Relaxed structures: Mg2CdHgTe4

In Mg2CdHgTe4, one Te atom in 16 (next to 1 Cd, 1 Hg and 2 Mg) was replaced by I or Bi. All runs used one cell of 32 atoms, in which the atoms and the lattice relaxed.

Mg2CdHgTe4 (Amm2), relaxed in r2SCAN:
{"group": "Amm2", "cell": {"a": 4.622, "b": 9.237, "c": 12.951}, "sites": [["Cd", "2a", 0, 0, 0.0001], ["Hg", "2a", 0, 0, 0.4996], ["Mg", "4e", 0.5, 0.2487, 0.75], ["Te", "2b", 0.5, 0, 0.3711], ["Te", "2b", 0.5, 0, 0.8727], ["Te", "4d", 0, 0.2493, 0.1283]]}

Mg2CdHgTe4 (Amm2), relaxed in PBEsol:
{"group": "Amm2", "cell": {"a": 4.591, "b": 9.172, "c": 12.853}, "sites": [["Cd", "2a", 0, 0, 0.0002], ["Hg", "2a", 0, 0, 0.4996], ["Mg", "4e", 0.5, 0.2487, 0.75], ["Te", "2b", 0.5, 0, 0.3721], ["Te", "2b", 0.5, 0, 0.8739], ["Te", "4d", 0, 0.2494, 0.1272]]}

Mg2CdHgTe4 (Amm2), relaxed in r2SCAN+D3(BJ)-ATM:
{"group": "Amm2", "cell": {"a": 4.601, "b": 9.194, "c": 12.879}, "sites": [["Cd", "2a", 0, 0, 0.0001], ["Hg", "2a", 0, 0, 0.4996], ["Mg", "4e", 0.5, 0.2486, 0.75], ["Te", "2b", 0.5, 0, 0.3709], ["Te", "2b", 0.5, 0, 0.8726], ["Te", "4d", 0, 0.2493, 0.1284]]}

I substituting for Te (next to 1 Cd, 1 Hg and 2 Mg) in Mg2CdHgTe4 (Amm2), 1 in 16, relaxed in r2SCAN:
32
Lattice="9.3518 0 0 -4.6759 -9.264 -0.0005 0 -0.0007 -12.9921" pbc="T T T"
Cd 4.676 -0.013 -12.967
Cd 0 -0.001 -12.943
Te 4.676 -6.956 -11.298
Te 0 -6.937 -11.348
Te 0 -2.308 -11.281
Te 4.676 -2.328 -11.314
Mg -2.314 -6.951 -9.782
Mg 2.314 -6.951 -9.782
Mg 2.349 -2.344 -9.761
Mg 7.003 -2.344 -9.761
Te 2.478 -0.012 -8.22
Te 6.874 -0.012 -8.22
Te 2.377 -4.648 -8.132
Te 6.975 -4.648 -8.132
Hg 4.676 -8.714 -7.042
Cd 0 -4.882 -6.648
Hg 0 -9.255 -6.416
Cd 4.676 -4.65 -6.412
Te 4.676 -6.953 -4.765
I 0 -2.335 -4.814
Te 4.676 -2.337 -4.766
Te 0 -6.939 -4.742
Mg -2.351 -6.972 -3.215
Mg 2.351 -6.972 -3.215
Mg 2.389 -2.335 -3.16
Mg 6.963 -2.335 -3.16
Te -2.324 -4.658 -1.663
Te 2.324 -4.658 -1.663
Te 2.326 -0.017 -1.621
Te 7.026 -0.017 -1.621
Hg 0 -4.595 -0.003
Hg 4.676 -4.63 -0.012

I substituting for Te (next to 1 Cd, 1 Hg and 2 Mg) in Mg2CdHgTe4 (Amm2), 1 in 16, relaxed in PBEsol:
32
Lattice="9.2855 0 0 -4.6428 -9.2005 -0.0006 0 -0.0009 -12.8823" pbc="T T T"
Hg 0 -4.573 -12.876
Cd 4.643 -0.01 -12.86
Cd 4.643 -9.197 -12.833
Te 0 -6.895 -11.257
Te 4.643 -6.897 -11.223
Te 0 -2.292 -11.204
Te 4.643 -2.312 -11.239
Mg -2.305 -6.907 -9.692
Mg 2.305 -6.907 -9.692
Mg 2.333 -2.331 -9.683
Mg 6.953 -2.331 -9.683
Te 2.458 -0.019 -8.132
Te 6.828 -0.019 -8.132
Te 2.361 -4.614 -8.049
Te 6.925 -4.614 -8.049
Hg 4.643 -8.717 -6.941
Cd 0 -4.816 -6.578
Hg 0 -9.177 -6.356
Cd 4.643 -4.614 -6.361
I 0 -2.305 -4.811
Te 0 -6.883 -4.715
Te 4.643 -6.908 -4.747
Te 4.643 -2.314 -4.746
Mg -2.336 -6.925 -3.19
Mg 2.336 -6.925 -3.19
Mg 2.368 -2.32 -3.139
Mg 6.918 -2.32 -3.139
Te -2.303 -4.628 -1.637
Te 2.303 -4.628 -1.637
Te 2.308 -0.016 -1.594
Te 6.978 -0.016 -1.594
Hg 4.643 -4.593 -0.027

I substituting for Te (next to 1 Cd, 1 Hg and 2 Mg) in Mg2CdHgTe4 (Amm2), 1 in 16, relaxed in r2SCAN+D3(BJ)-ATM:
32
Lattice="9.3127 0 0 -4.6564 -9.2148 -0.0045 0 -0.0063 -12.9107" pbc="T T T"
Cd 4.656 -9.219 -12.861
Hg 0 -4.572 -12.909
Cd 4.656 -0.02 -12.886
Te 0 -6.906 -11.278
Te 4.656 -6.918 -11.228
Te 0 -2.299 -11.2
Te 4.656 -2.328 -11.248
Mg -2.305 -6.922 -9.722
Mg 2.305 -6.922 -9.722
Mg 2.344 -2.342 -9.699
Mg 6.968 -2.342 -9.699
Te 2.478 -0.023 -8.168
Te 6.835 -0.023 -8.168
Te 2.37 -4.632 -8.079
Te 6.943 -4.632 -8.079
Hg 4.656 -8.672 -7.018
Cd 0 -4.843 -6.604
Hg 0 -9.2 -6.363
Cd 4.656 -4.635 -6.367
I 0 -2.3 -4.812
Te 0 -6.894 -4.706
Te 4.656 -6.931 -4.734
Te 4.656 -2.329 -4.733
Mg -2.343 -6.939 -3.195
Mg 2.343 -6.939 -3.195
Mg 2.369 -2.32 -3.152
Mg 6.944 -2.32 -3.152
Te -2.307 -4.631 -1.661
Te 2.307 -4.631 -1.661
Te 2.314 -0.021 -1.609
Te 6.999 -0.021 -1.609
Hg 4.656 -4.605 -0.033

Bi substituting for Te (next to 1 Cd, 1 Hg and 2 Mg) in Mg2CdHgTe4 (Amm2), 1 in 16, spin-polarized, relaxed in r2SCAN:
32
Lattice="9.1667 0 0 -4.5834 -9.23 -0.002 0 -0.0023 -13.1349" pbc="T T T"
Cd 0 -9.172 -13.093
Hg 4.583 -4.648 -13.068
Te 0 -2.294 -11.476
Te 4.583 -2.282 -11.483
Te 4.583 -6.961 -11.445
Te 0 -6.877 -11.446
Mg -2.292 -6.898 -9.85
Mg 2.292 -6.898 -9.85
Mg 2.3 -2.287 -9.866
Mg 6.867 -2.287 -9.866
Te -2.32 -9.21 -8.282
Te 2.32 -9.21 -8.282
Te 2.313 -4.594 -8.281
Te 6.854 -4.594 -8.281
Hg 0 -9.21 -6.654
Cd 4.583 -4.656 -6.57
Cd 0 -4.608 -6.63
Hg 0 -0.308 -6.481
Te 4.583 -6.965 -4.955
Te 0 -6.924 -4.933
Te 4.583 -2.301 -4.942
Bi 0 -2.466 -4.736
Mg -2.311 -6.908 -3.348
Mg 2.311 -6.908 -3.348
Mg 2.418 -2.266 -3.15
Mg 6.749 -2.266 -3.15
Te -2.272 -9.159 -1.662
Te 2.272 -9.159 -1.662
Te 2.322 -4.632 -1.682
Te 6.845 -4.632 -1.682
Hg 0 -4.592 -0.03
Cd 0 -0.002 -0.012

Bi substituting for Te (next to 1 Cd, 1 Hg and 2 Mg) in Mg2CdHgTe4 (Amm2), 1 in 16, spin-polarized, relaxed in PBEsol:
32
Lattice="9.095 0 0 -4.5475 -9.1745 -0.0109 0 -0.015 -13.0281" pbc="T T T"
Cd 0 -9.132 -12.992
Hg 4.548 -4.633 -12.97
Te 4.548 -6.936 -11.373
Te 0 -6.85 -11.373
Te 0 -2.295 -11.404
Te 4.548 -2.284 -11.405
Mg -2.275 -6.874 -9.773
Mg 2.275 -6.874 -9.773
Mg 2.278 -2.28 -9.786
Mg 6.817 -2.28 -9.786
Te -2.311 -9.169 -8.199
Te 2.311 -9.169 -8.199
Te 2.294 -4.58 -8.21
Te 6.801 -4.58 -8.21
Cd 0 -4.6 -6.582
Hg 4.548 -0.007 -6.596
Cd 4.548 -4.632 -6.529
Hg 0 -0.271 -6.402
Te 0 -6.903 -4.926
Te 4.548 -6.925 -4.937
Te 4.548 -2.304 -4.921
Bi 0 -2.471 -4.72
Mg -2.287 -6.858 -3.331
Mg 2.287 -6.858 -3.331
Mg 2.393 -2.242 -3.127
Mg 6.702 -2.242 -3.127
Te 2.303 -4.6 -1.661
Te 6.792 -4.6 -1.661
Te -2.253 -9.094 -1.643
Te 2.253 -9.094 -1.643
Hg 0 -4.568 -0.035
Cd 0 -0.002 -0.014

Bi substituting for Te (next to 1 Cd, 1 Hg and 2 Mg) in Mg2CdHgTe4 (Amm2), 1 in 16, spin-polarized, relaxed in r2SCAN+D3(BJ)-ATM:
32
Lattice="9.1176 0 0 -4.5588 -9.1876 -0.001 0 -0.0009 -13.0685" pbc="T T T"
Cd 0 -9.126 -13.022
Hg 4.559 -4.629 -12.996
Te 4.559 -6.932 -11.382
Te 0 -6.841 -11.384
Te 0 -2.284 -11.421
Te 4.559 -2.27 -11.424
Mg -2.28 -6.862 -9.796
Mg 2.28 -6.862 -9.796
Mg 2.286 -2.272 -9.816
Mg 6.832 -2.272 -9.816
Te -2.313 -9.165 -8.239
Te 2.313 -9.165 -8.239
Te 2.301 -4.567 -8.239
Te 6.817 -4.567 -8.239
Hg 0 -9.171 -6.624
Cd 0 -4.588 -6.595
Cd 4.559 -4.635 -6.534
Hg 0 -0.317 -6.439
Te 0 -6.895 -4.909
Te 4.559 -6.94 -4.936
Te 4.559 -2.289 -4.918
Bi 0 -2.466 -4.698
Mg -2.3 -6.875 -3.335
Mg 2.3 -6.875 -3.335
Mg 2.409 -2.252 -3.132
Mg 6.709 -2.252 -3.132
Te -2.259 -9.112 -1.655
Te 2.259 -9.112 -1.655
Te 2.314 -4.611 -1.677
Te 6.804 -4.611 -1.677
Hg 0 -4.573 -0.037
Cd 0 -0.004 -0.015
